Hexagonal Nb2SN from first principles

This crystal was derived from Nb2SC (P63/mmc) by replacing C by N.

VASP relaxed the cell in PBEsol, with PBE PAW potentials (N, S, Nb_sv), a 520 eV cutoff, Gaussian smearing of 0.1 eV. A copy was also relaxed with the machine-learned potential PET-OMat-S.

Computing times, on virtual CPUs of a shared Intel Xeon server
Method | k-points | One run
PBEsol (VASP) | 13×13×3 | 84 s on 1 CPU
PET-OMat-S | n/a | under 1 s on 1 CPU
One run is the wall time to compute the 8-atom cell from scratch, at fixed geometry with those k-points, plus any analysis of its bands, orbitals and charges, which differs between methods.

A machine-learned potential finds that this structure, once disturbed, distorts and gains at least 8 meV per atom. The formation energy's elemental references include the S8 molecule. The density of states is a broadened average over interpolated bands, and can be 20% or more from the value at the Fermi level itself.

data_Nb2SN
_symmetry_space_group_name_H-M 'P63/mmc'
_symmetry_Int_Tables_number 194
_cell_length_a 3.278
_cell_length_b 3.278
_cell_length_c 11.339
_cell_angle_alpha 90
_cell_angle_beta 90
_cell_angle_gamma 120
loop_
_atom_site_label
_atom_site_fract_x
_atom_site_fract_y
_atom_site_fract_z
N1 0 0 0
S1 0.6667 0.3333 0.25
Nb1 0.3333 0.6667 0.093

Formation energy (eV/atom): PBEsol gives −1.075, PET-OMat-S gives −0.888
Volume per atom (Å³): PBEsol gives 13.19, PET-OMat-S gives 14.14
Bulk modulus (GPa): PBEsol gives 170, PET-OMat-S gives 156
Density of states at E_F (states/eV per atom): PBEsol gives 0.68
Shear modulus (GPa): PBEsol gives 37, PET-OMat-S gives 44
Debye temperature from elasticity (K): PBEsol gives 321, PET-OMat-S gives 352
Highest phonon at Γ (cm⁻¹): PBEsol gives 541, PET-OMat-S gives 507

It has no band gap in PBEsol, and the states at the Fermi level are mainly Nb d.

At 0 K, PBEsol finds no imaginary vibration at the zone centre.